Relaxed structures: Cu4SnAs10

In Cu4SnAs10, one Cu atom in 8 (4-fold site) was replaced by Pt or Hg. All runs used one cell of 30 atoms, in which the atoms and the lattice relaxed.

Cu4SnAs10 (R3m), relaxed in PBE (VASP):
{"group": "R3m", "cell": {"a": 7.917, "c": 19.257}, "sites": [["As", "3a", 0, 0, 0.8787], ["As", "9b", 0.0046, 0.5023, 0.9971], ["As", "9b", 0.168, 0.3361, 0.8357], ["As", "9b", 0.1698, 0.3397, 0.7083], ["Cu", "3a", 0, 0, 0.0014], ["Cu", "9b", 0.0073, 0.5037, 0.8723], ["Sn", "3a", 0, 0, 0.4244]]}

Pt substituting for Cu (4-fold site) in Cu4SnAs10 (R3m), 1 in 8, relaxed in PBE (VASP):
{"group": "R3m", "cell": {"a": 7.946, "c": 39.008}, "sites": [["As", "3a", 0, 0, 0.0616], ["As", "3a", 0, 0, 0.5603], ["As", "9b", 0.0039, 0.502, 0.0014], ["As", "9b", 0.0044, 0.5022, 0.5015], ["As", "9b", 0.1671, 0.3342, 0.5822], ["As", "9b", 0.1682, 0.3364, 0.0831], ["As", "9b", 0.1696, 0.3391, 0.6453], ["As", "9b", 0.1702, 0.3404, 0.1461], ["Cu", "3a", 0, 0, 0.4998], ["Cu", "9b", 0.0196, 0.5098, 0.5627], ["Cu", "9b", 0.0209, 0.5104, 0.0626], ["Pt", "3a", 0, 0, 0.0001], ["Sn", "3a", 0, 0, 0.2898], ["Sn", "3a", 0, 0, 0.7891]]}

Hg substituting for Cu (4-fold site) in Cu4SnAs10 (R3m), 1 in 8, relaxed in PBE (VASP):
{"group": "R3m", "cell": {"a": 8.046, "c": 39.008}, "sites": [["As", "3a", 0, 0, 0.0672], ["As", "3a", 0, 0, 0.5587], ["As", "9b", 0.0013, 0.5007, 0.2473], ["As", "9b", 0.0044, 0.5022, 0.0025], ["As", "9b", 0.0063, 0.5032, 0.5006], ["As", "9b", 0.0174, 0.5087, 0.3107], ["As", "9b", 0.1706, 0.3412, 0.1466], ["As", "9b", 0.1711, 0.3423, 0.0834], ["Cu", "3a", 0, 0, 0.4983], ["Cu", "9b", 0.014, 0.507, 0.064], ["Cu", "9b", 0.0271, 0.5136, 0.5619], ["Hg", "3a", 0, 0, 0.0006], ["Sn", "3a", 0, 0, 0.2907], ["Sn", "3a", 0, 0, 0.7889]]}
